Relaxed structures: Cd6S5Se

In Cd6S5Se, one S atom in 10 (site 3 of 3) was replaced by P or Br. All runs used one cell of 24 atoms, in which the atoms and the lattice relaxed.

Cd6S5Se (P2/m), relaxed in r2SCAN+D3(BJ):
{"group": "P2/m", "cell": {"a": 6.689, "b": 3.862, "c": 9.458, "beta": 90.02}, "sites": [["Cd", "1a", 0, 0, 0], ["Cd", "1e", 0.5, 0.5, 0], ["Cd", "2m", 0.3275, 0, 0.6727], ["Cd", "2n", 0.161, 0.5, 0.3312], ["S", "1c", 0, 0, 0.5], ["S", "2m", 0.3314, 0, 0.1629], ["S", "2n", 0.165, 0.5, 0.8341], ["Se", "1h", 0.5, 0.5, 0.5]]}

P substituting for S (site 3 of 3) in Cd6S5Se (P2/m), 1 in 10, relaxed in r2SCAN:
{"group": "C2/m", "cell": {"a": 13.363, "b": 7.758, "c": 11.689, "beta": 124.81}, "sites": [["Cd", "4g", 0, 0.2496, 0], ["Cd", "4i", 0.2488, 0, 0.6736], ["Cd", "4i", 0.2495, 0, 0.9991], ["Cd", "4i", 0.2496, 0, 0.3267], ["Cd", "8j", 0.0052, 0.2473, 0.6688], ["P", "2c", 0, 0, 0.5], ["S", "2d", 0, 0.5, 0.5], ["S", "4i", 0.0003, 0.5, 0.8332], ["S", "4i", 0.0009, 0, 0.8368], ["S", "8j", 0.2477, 0.248, 0.1619], ["Se", "4f", 0.25, 0.25, 0.5]]}

P substituting for S (site 3 of 3) in Cd6S5Se (P2/m), 1 in 10, relaxed in PBEsol:
{"group": "C2/m", "cell": {"a": 13.222, "b": 7.671, "c": 11.568, "beta": 124.75}, "sites": [["Cd", "4g", 0, 0.2495, 0], ["Cd", "4i", 0.2489, 0, 0.6738], ["Cd", "4i", 0.2493, 0, 0.9988], ["Cd", "4i", 0.2498, 0, 0.3267], ["Cd", "8j", 0.0053, 0.2476, 0.6691], ["P", "2c", 0, 0, 0.5], ["S", "2d", 0, 0.5, 0.5], ["S", "4i", 0.0005, 0.5, 0.8328], ["S", "4i", 0.001, 0, 0.8365], ["S", "8j", 0.2472, 0.248, 0.1616], ["Se", "4f", 0.25, 0.25, 0.5]]}

P substituting for S (site 3 of 3) in Cd6S5Se (P2/m), 1 in 10, relaxed in r2SCAN+D3(BJ):
{"group": "C2/m", "cell": {"a": 13.28, "b": 7.713, "c": 11.623, "beta": 124.78}, "sites": [["Cd", "4g", 0, 0.2497, 0], ["Cd", "4i", 0.2489, 0, 0.6737], ["Cd", "4i", 0.2494, 0, 0.9989], ["Cd", "4i", 0.2497, 0, 0.3268], ["Cd", "8j", 0.0052, 0.2474, 0.669], ["P", "2c", 0, 0, 0.5], ["S", "2d", 0, 0.5, 0.5], ["S", "4i", 0.0002, 0.5, 0.8329], ["S", "4i", 0.0007, 0, 0.8365], ["S", "8j", 0.2476, 0.248, 0.1617], ["Se", "4f", 0.25, 0.25, 0.5]]}

Br substituting for S (site 3 of 3) in Cd6S5Se (P2/m), 1 in 10, relaxed in r2SCAN:
{"group": "C2/m", "cell": {"a": 13.542, "b": 7.827, "c": 11.739, "beta": 125.21}, "sites": [["Br", "2c", 0, 0, 0.5], ["Cd", "4g", 0, 0.2405, 0], ["Cd", "4i", 0.2333, 0.5, 0.3143], ["Cd", "4i", 0.2441, 0, 0.9942], ["Cd", "4i", 0.2481, 0.5, 0.6705], ["Cd", "8j", 0.0046, 0.2662, 0.6794], ["S", "2d", 0, 0.5, 0.5], ["S", "4i", 0.001, 0, "5/6"], ["S", "4i", 0.0078, 0.5, 0.8467], ["S", "8j", 0.2482, 0.25, 0.8325], ["Se", "4f", 0.25, 0.25, 0.5]]}

Br substituting for S (site 3 of 3) in Cd6S5Se (P2/m), 1 in 10, relaxed in PBEsol:
{"group": "C2/m", "cell": {"a": 13.4, "b": 7.744, "c": 11.616, "beta": 125.2}, "sites": [["Br", "2c", 0, 0, 0.5], ["Cd", "4g", 0, 0.2403, 0], ["Cd", "4i", 0.2334, 0.5, 0.3141], ["Cd", "4i", 0.2439, 0, 0.9942], ["Cd", "4i", 0.2482, 0.5, 0.6709], ["Cd", "8j", 0.0047, 0.2663, 0.6793], ["S", "2d", 0, 0.5, 0.5], ["S", "4i", 0.0006, 0, 0.833], ["S", "4i", 0.0082, 0.5, 0.8476], ["S", "8j", 0.248, 0.25, 0.8326], ["Se", "4f", 0.25, 0.25, 0.5]]}

Br substituting for S (site 3 of 3) in Cd6S5Se (P2/m), 1 in 10, relaxed in r2SCAN+D3(BJ):
{"group": "C2/m", "cell": {"a": 13.461, "b": 7.779, "c": 11.667, "beta": 125.2}, "sites": [["Br", "2c", 0, 0, 0.5], ["Cd", "4g", 0, 0.2407, 0], ["Cd", "4i", 0.2336, 0.5, 0.3145], ["Cd", "4i", 0.2442, 0, 0.9945], ["Cd", "4i", 0.2483, 0.5, 0.6708], ["Cd", "8j", 0.0046, 0.266, 0.6792], ["S", "2d", 0, 0.5, 0.5], ["S", "4i", 0.0008, 0, 0.8332], ["S", "4i", 0.008, 0.5, 0.8471], ["S", "8j", 0.2481, 0.25, 0.8325], ["Se", "4f", 0.25, 0.25, 0.5]]}
